Relaxed structures: C4H10N4O2

Hydrostatic pressure was applied to C4H10N4O2. The atoms and the lattice relaxed at each pressure.

C4H10N4O2 (P-1), relaxed in r2SCAN+rVV10 (our DFT code):
{"group": "P-1", "cell": {"a": 5.021, "b": 7.801, "c": 8.828, "alpha": 82.88, "beta": 77.61, "gamma": 72.77}, "sites": [["C", "2i", 0.1606, 0.2388, 0.423], ["C", "2i", 0.182, 0.17, 0.8498], ["C", "2i", 0.3263, 0.2893, 0.0351], ["C", "2i", 0.4064, 0.3832, 0.8747], ["H", "2i", 0.0731, 0.0968, 0.0822], ["H", "2i", 0.1326, 0.0053, 0.3458], ["H", "2i", 0.1894, 0.5564, 0.5146], ["H", "2i", 0.2194, 0.3843, 0.1245], ["H", "2i", 0.2644, 0.7389, 0.5741], ["H", "2i", 0.2766, 0.523, 0.8651], ["H", "2i", 0.3546, 0.3029, 0.6555], ["H", "2i", 0.3705, 0.6187, 0.1514], ["H", "2i", 0.4703, 0.018, 0.3516], ["H", "2i", 0.4854, 0.8033, 0.9268], ["N", "2i", 0.1178, 0.6791, 0.5604], ["N", "2i", 0.1371, 0.1923, 0.0047], ["N", "2i", 0.2575, 0.0683, 0.3798], ["N", "2i", 0.3489, 0.2727, 0.7716], ["O", "2i", 0.0895, 0.0691, 0.7885], ["O", "2i", 0.3306, 0.319, 0.447]]}

C4H10N4O2 (P-1), at 1 GPa, relaxed in HSE06+D3 (VASP) (doubtful: the cells may differ in a second way, such as a distortion that only some of them made, so their differences needn't come from the stated change):
{"group": "P-1", "cell": {"a": 4.989, "b": 7.788, "c": 8.685, "alpha": 84.15, "beta": 74.4, "gamma": 73.55}, "sites": [["C", "2i", 0.0054, 0.1814, 0.1445], ["C", "2i", 0.2583, 0.3928, 0.1298], ["C", "2i", 0.3576, 0.2956, 0.9693], ["C", "2i", 0.4121, 0.7678, 0.4228], ["H", "2i", 0.0576, 0.6713, 0.66], ["H", "2i", 0.1641, 0.2568, 0.571], ["H", "2i", 0.1661, 0.9899, 0.3432], ["H", "2i", 0.1826, 0.5376, 0.114], ["H", "2i", 0.1912, 0.0788, 0.9185], ["H", "2i", 0.2982, 0.4418, 0.5074], ["H", "2i", 0.316, 0.3882, 0.8701], ["H", "2i", 0.4127, 0.7735, 0.0591], ["H", "2i", 0.4307, 0.3644, 0.1912], ["H", "2i", 0.4894, 0.9938, 0.6622], ["N", "2i", 0.025, 0.3188, 0.2197], ["N", "2i", 0.1852, 0.1687, 0.9979], ["N", "2i", 0.3305, 0.3132, 0.5504], ["N", "2i", 0.3566, 0.9393, 0.3715], ["O", "2i", 0.1541, 0.9193, 0.7951], ["O", "2i", 0.2196, 0.6851, 0.447]]}

C4H10N4O2 (P-1), at 1 GPa, relaxed in rVV10 (our DFT code) (doubtful: the cells may differ in a second way, such as a distortion that only some of them made, so their differences needn't come from the stated change):
{"group": "P-1", "cell": {"a": 5.006, "b": 7.828, "c": 8.588, "alpha": 83.6, "beta": 74.85, "gamma": 73.65}, "sites": [["C", "2i", 0.0027, 0.1848, 0.1429], ["C", "2i", 0.2606, 0.3966, 0.1238], ["C", "2i", 0.3636, 0.2942, 0.9641], ["C", "2i", 0.4069, 0.7702, 0.425], ["H", "2i", 0.0623, 0.6619, 0.6639], ["H", "2i", 0.1578, 0.9937, 0.3432], ["H", "2i", 0.1677, 0.253, 0.5664], ["H", "2i", 0.1948, 0.5416, 0.102], ["H", "2i", 0.1987, 0.0725, 0.9182], ["H", "2i", 0.3003, 0.4412, 0.5041], ["H", "2i", 0.3164, 0.3831, 0.8609], ["H", "2i", 0.4055, 0.7712, 0.0632], ["H", "2i", 0.4269, 0.3655, 0.1922], ["H", "2i", 0.4979, 0.9874, 0.6591], ["N", "2i", 0.0132, 0.3306, 0.2129], ["N", "2i", 0.1975, 0.1614, 0.9988], ["N", "2i", 0.3352, 0.3101, 0.545], ["N", "2i", 0.3483, 0.9442, 0.3746], ["O", "2i", 0.1617, 0.9141, 0.7934], ["O", "2i", 0.2159, 0.6852, 0.4462]]}

C4H10N4O2 (P-1), at 1 GPa, relaxed in r2SCAN+D3(BJ) (our DFT code) (doubtful: the cells may differ in a second way, such as a distortion that only some of them made, so their differences needn't come from the stated change):
{"group": "P-1", "cell": {"a": 4.983, "b": 7.79, "c": 8.585, "alpha": 83.16, "beta": 73.9, "gamma": 73.0}, "sites": [["C", "2i", 0.0078, 0.1833, 0.1413], ["C", "2i", 0.2631, 0.3955, 0.1177], ["C", "2i", 0.3699, 0.2907, 0.9595], ["C", "2i", 0.4071, 0.7715, 0.427], ["H", "2i", 0.0587, 0.6629, 0.667], ["H", "2i", 0.1579, 0.9967, 0.3473], ["H", "2i", 0.1692, 0.2517, 0.5653], ["H", "2i", 0.1912, 0.5402, 0.0942], ["H", "2i", 0.2022, 0.0722, 0.9166], ["H", "2i", 0.2988, 0.4405, 0.504], ["H", "2i", 0.3272, 0.3792, 0.8557], ["H", "2i", 0.3984, 0.777, 0.067], ["H", "2i", 0.4309, 0.3681, 0.1834], ["H", "2i", 0.498, 0.9866, 0.6558], ["N", "2i", 0.0205, 0.3273, 0.2106], ["N", "2i", 0.2008, 0.1608, 0.9956], ["N", "2i", 0.3342, 0.3096, 0.5446], ["N", "2i", 0.3487, 0.9455, 0.3769], ["O", "2i", 0.1564, 0.9141, 0.7937], ["O", "2i", 0.2175, 0.6877, 0.4484]]}

C4H10N4O2 (P-1), at 1 GPa, relaxed in r2SCAN+rVV10 (our DFT code) (doubtful: the cells may differ in a second way, such as a distortion that only some of them made, so their differences needn't come from the stated change):
{"group": "P-1", "cell": {"a": 4.979, "b": 7.776, "c": 8.545, "alpha": 83.1, "beta": 73.9, "gamma": 72.9}, "sites": [["C", "2i", 0.0078, 0.1841, 0.1411], ["C", "2i", 0.2639, 0.3964, 0.1168], ["C", "2i", 0.3718, 0.2902, 0.9584], ["C", "2i", 0.4068, 0.7723, 0.427], ["H", "2i", 0.0589, 0.6614, 0.6667], ["H", "2i", 0.1552, 0.9981, 0.3478], ["H", "2i", 0.1689, 0.2506, 0.5653], ["H", "2i", 0.192, 0.5415, 0.0921], ["H", "2i", 0.2031, 0.0712, 0.916], ["H", "2i", 0.298, 0.4402, 0.5036], ["H", "2i", 0.3298, 0.3785, 0.8535], ["H", "2i", 0.396, 0.7783, 0.0677], ["H", "2i", 0.4315, 0.3694, 0.1833], ["H", "2i", 0.4996, 0.0156, 0.3448], ["N", "2i", 0.0205, 0.3286, 0.2102], ["N", "2i", 0.2018, 0.1604, 0.9951], ["N", "2i", 0.334, 0.3088, 0.5442], ["N", "2i", 0.3469, 0.947, 0.3771], ["O", "2i", 0.1575, 0.9129, 0.7932], ["O", "2i", 0.2179, 0.6878, 0.4479]]}

C4H10N4O2 (P-1), at 2 GPa, relaxed in r2SCAN+rVV10 (our DFT code):
{"group": "P-1", "cell": {"a": 4.927, "b": 7.59, "c": 8.558, "alpha": 81.28, "beta": 77.75, "gamma": 71.12}, "sites": [["C", "2i", 0.1602, 0.2352, 0.4215], ["C", "2i", 0.1829, 0.1761, 0.85], ["C", "2i", 0.3248, 0.2949, 0.0419], ["C", "2i", 0.4097, 0.3924, 0.8754], ["H", "2i", 0.0759, 0.093, 0.0895], ["H", "2i", 0.1376, 0.993, 0.3486], ["H", "2i", 0.1986, 0.5558, 0.5072], ["H", "2i", 0.2062, 0.3942, 0.1306], ["H", "2i", 0.2749, 0.741, 0.5697], ["H", "2i", 0.2819, 0.5398, 0.863], ["H", "2i", 0.3534, 0.3157, 0.6491], ["H", "2i", 0.36, 0.6174, 0.1505], ["H", "2i", 0.4824, 0.7999, 0.9132], ["H", "2i", 0.4829, 0.0092, 0.3481], ["N", "2i", 0.126, 0.6811, 0.5554], ["N", "2i", 0.1411, 0.1924, 0.0096], ["N", "2i", 0.2643, 0.0591, 0.3797], ["N", "2i", 0.3456, 0.2848, 0.7696], ["O", "2i", 0.0919, 0.0742, 0.7854], ["O", "2i", 0.3334, 0.3196, 0.4384]]}

C4H10N4O2 (P-1), at 4 GPa, relaxed in r2SCAN+rVV10 (our DFT code):
{"group": "P-1", "cell": {"a": 4.859, "b": 7.377, "c": 8.392, "alpha": 91.64, "beta": 102.24, "gamma": 108.01}, "sites": [["C", "2i", 0.1923, 0.6017, 0.8735], ["C", "2i", 0.3609, 0.1797, 0.15], ["C", "2i", 0.3767, 0.7006, 0.0444], ["C", "2i", 0.3915, 0.2331, 0.5794], ["H", "2i", 0.0259, 0.7417, 0.4344], ["H", "2i", 0.0272, 0.3816, 0.1546], ["H", "2i", 0.1258, 0.985, 0.6491], ["H", "2i", 0.1645, 0.449, 0.8605], ["H", "2i", 0.1704, 0.0902, 0.9058], ["H", "2i", 0.237, 0.444, 0.4986], ["H", "2i", 0.2736, 0.7952, 0.0934], ["H", "2i", 0.3291, 0.6775, 0.6436], ["H", "2i", 0.4017, 0.5979, 0.1324], ["H", "2i", 0.4965, 0.0048, 0.6563], ["N", "2i", 0.1828, 0.3167, 0.548], ["N", "2i", 0.3229, 0.0543, 0.6224], ["N", "2i", 0.3373, 0.1914, 0.9877], ["N", "2i", 0.3704, 0.7052, 0.7671], ["O", "2i", 0.168, 0.076, 0.2158], ["O", "2i", 0.346, 0.6795, 0.4317]]}
